Relaxed structures: SnGe3SSe3

One point defect at a time was put into SnGe3SSe3: Ge vacancy (next to 1 S and 2 Se); Sn vacancy. The perfect cell has 32 atoms. Its lattice was held, and the atoms relaxed.

A neutral Ge vacancy (next to 1 S and 2 Se) in SnGe3SSe3 (Pm), 32-atom cell, relaxed in r2SCAN+rVV10:
31
Lattice="-9.0972 0 0.0216 -4.5486 -7.6707 0.0108 4.5216 0 10.9437" pbc="T T T"
Sn -4.058 -5.753 1.078
Sn -4.125 -1.928 1.143
Sn -8.68 -5.753 1.196
Sn -8.673 -1.908 1.154
Se -2.229 -3.827 1.624
Se -6.778 -0.009 1.635
Se -6.832 -3.832 1.701
Se -2.283 -0.003 1.69
Se -4.616 -5.753 3.81
Se -4.644 -1.901 3.89
Se -0.095 -1.935 3.879
Se -9.219 -5.753 3.955
Ge -10.904 -7.67 4.197
Ge -6.279 -3.835 4.241
Ge -1.807 -3.836 4.176
Ge -1.73 0 4.23
Ge -7.234 -5.753 7.035
Ge -2.817 -1.996 6.968
Ge 1.731 -1.839 6.957
Se -4.5 -3.824 7.119
Se 0.049 -0.011 7.108
Se -8.933 -7.641 7.288
Se 0.164 -3.865 7.267
S -2.217 -5.753 9.187
S -6.62 -5.753 9.34
S -2.203 -2.053 9.327
S 2.345 -1.783 9.316
Ge -5.107 -3.76 9.463
Ge -0.559 -0.076 9.452
Ge -0.765 -7.537 9.601
Ge -0.765 -3.969 9.601

A neutral Ge vacancy (next to 1 S and 2 Se) in SnGe3SSe3 (Pm), 32-atom cell, relaxed in rVV10:
31
Lattice="-9.0865 0 0.0521 -4.5432 -7.9227 0.026 4.4802 0 11.2088" pbc="T T T"
Sn -8.522 -5.942 1.164
Sn -4.04 -5.942 1.237
Sn -8.572 -1.972 1.225
Sn -4.029 -1.99 1.199
Se -2.132 -3.963 1.711
Se -11.218 -7.921 1.764
Se -6.694 -3.957 1.792
Se -2.15 -0.005 1.766
Se -4.497 -1.963 4.045
Se 0.046 -1.998 4.019
Se -9.059 -5.942 4.054
Se -4.455 -5.942 4.06
Ge -1.679 -3.979 4.328
Ge -10.766 -7.905 4.38
Ge -1.606 -0.003 4.427
Ge -6.149 -3.958 4.453
Ge -2.949 -2.025 7.144
Ge 1.594 -1.937 7.118
Ge -7.394 -5.942 7.22
Se -4.634 -7.91 7.257
Se -4.634 -3.974 7.257
Se -0.061 -3.997 7.309
Se -9.147 -7.887 7.361
S -2.387 -5.942 9.467
S 2.161 -1.885 9.541
S -6.827 -5.942 9.593
S -2.383 -2.077 9.567
Ge -5.26 -3.901 9.683
Ge -0.716 -0.06 9.657
Ge -0.863 -7.807 9.798
Ge -0.863 -4.077 9.798

A neutral Sn vacancy in SnGe3SSe3 (Pm), 32-atom cell, relaxed in r2SCAN+rVV10:
31
Lattice="-9.0972 0 0.0216 -4.5486 -7.6707 0.0108 4.5216 0 10.9437" pbc="T T T"
Sn -8.799 -5.753 1.32
Sn -4.119 -1.967 1.262
Sn -8.667 -1.868 1.273
Se -11.298 -7.615 1.615
Se -6.86 -7.638 1.625
Se -6.86 -3.868 1.625
Se -2.201 -3.891 1.594
Se -4.607 -5.753 3.766
Se -9.219 -5.753 4.012
Ge -1.804 -3.785 4.012
Se -4.601 -1.974 3.982
Se -0.053 -1.861 3.971
Ge -6.353 -0.05 4.022
Ge -6.251 -7.581 4.125
Ge -6.251 -3.925 4.125
Ge -2.765 -5.753 6.931
Ge -2.775 -1.912 6.943
Ge -7.334 -5.753 6.953
Ge -7.324 -1.924 6.953
Se -4.472 -7.665 7.168
Se -4.472 -3.841 7.168
Se 0.069 -3.829 7.168
Se -4.48 -0.007 7.179
S -6.759 -5.753 9.29
S -2.187 -5.753 9.285
S -2.179 -1.914 9.294
S 2.369 -1.921 9.283
Ge -5.202 -7.657 9.604
Ge -5.202 -3.849 9.604
Ge -0.635 -3.835 9.624
Ge 3.913 -0.001 9.613

A neutral Sn vacancy in SnGe3SSe3 (Pm), 32-atom cell, relaxed in rVV10:
31
Lattice="-9.0865 0 0.0521 -4.5432 -7.9227 0.026 4.4802 0 11.2088" pbc="T T T"
Sn -4.032 -2.014 1.333
Sn -8.65 -5.942 1.417
Sn -8.576 -1.947 1.359
Se -2.095 -4.039 1.604
Se -6.691 -7.898 1.661
Se -11.181 -7.845 1.657
Se -6.691 -3.986 1.661
Se -4.422 -5.942 3.861
Ge -1.722 -3.931 4.1
Se -4.459 -2.021 4.136
Se 0.084 -1.941 4.11
Ge -6.265 -0.03 4.126
Ge -6.131 -7.832 4.243
Se -9.072 -5.942 4.19
Ge -6.131 -4.052 4.243
Ge -2.884 -5.942 7.142
Ge 1.645 -1.982 7.142
Ge -7.447 -5.942 7.194
Ge -2.898 -1.979 7.168
Se -4.644 -7.915 7.31
Se -4.644 -3.969 7.31
Se -0.109 -3.956 7.305
Se -4.652 -0.005 7.331
S -6.936 -5.942 9.598
S -2.348 -5.942 9.566
S -2.343 -1.985 9.581
S 2.201 -1.976 9.555
Ge -5.333 -7.909 9.837
Ge -0.744 -7.907 9.85
Ge -5.333 -3.975 9.837
Ge -0.744 -3.977 9.85
